Relaxed structures: SnPtS2Se2

In a sheet of SnPtS2Se2, every Sn atom was replaced by Zr, Hf or W. Each began in the structure of SnPtS2Se2, and the atoms and the in-plane lattice relaxed within its symmetry.

A sheet of ZrPtS2Se2, unstable to distortion according to a learned potential, relaxed in PBEsol (VASP):
6
Lattice="5.9351 0 0 0 3.654 0 0 0 15.8754" pbc="T T F"
Se 3.756 0 6.38
S 1.033 1.827 6.486
Zr 0 0 7.938
Pt 2.968 1.827 7.938
S 4.902 1.827 9.389
Se 2.179 0 9.496

A sheet of ZrPtS2Se2, unstable to distortion according to a learned potential, relaxed in r2SCAN (GPAW):
6
Lattice="6.1149 0 0 0 3.6886 0 0 0 15.8754" pbc="T T F"
Se 3.897 0 6.405
S 1.083 1.844 6.519
Zr 0 0 7.938
Pt 3.057 1.844 7.938
S 5.032 1.844 9.356
Se 2.218 0 9.47

A sheet of HfPtS2Se2, unstable to distortion according to a learned potential, relaxed in PBEsol (VASP):
6
Lattice="5.9739 0 0 0 3.6307 0 0 0 15.8698" pbc="T T F"
Se 3.811 0 6.391
S 1.039 1.815 6.509
Hf 0 0 7.935
Pt 2.987 1.815 7.935
S 4.934 1.815 9.361
Se 2.163 0 9.479

A sheet of HfPtS2Se2, unstable to distortion according to a learned potential, relaxed in r2SCAN (GPAW):
6
Lattice="6.1345 0 0 0 3.6663 0 0 0 15.8698" pbc="T T F"
Se 3.935 0 6.413
S 1.084 1.833 6.534
Hf 0 0 7.935
Pt 3.067 1.833 7.935
S 5.051 1.833 9.336
Se 2.2 0 9.456

A sheet of WPtS2Se2, unstable to distortion according to a learned potential, relaxed in PBEsol (VASP):
6
Lattice="6.3489 0 0 0 3.4031 0 0 0 15.8416" pbc="T T F"
Se 4.294 0 6.45
S 1.143 1.702 6.644
W 0 0 7.921
Pt 3.174 1.702 7.921
S 5.206 1.702 9.198
Se 2.055 0 9.391

A sheet of WPtS2Se2, unstable to distortion according to a learned potential, relaxed in r2SCAN (GPAW):
6
Lattice="6.348 0 0 0 3.4538 0 0 0 15.8416" pbc="T T F"
Se 4.284 0 6.451
S 1.125 1.727 6.637
W 0 0 7.921
Pt 3.174 1.727 7.921
S 5.223 1.727 9.205
Se 2.064 0 9.39
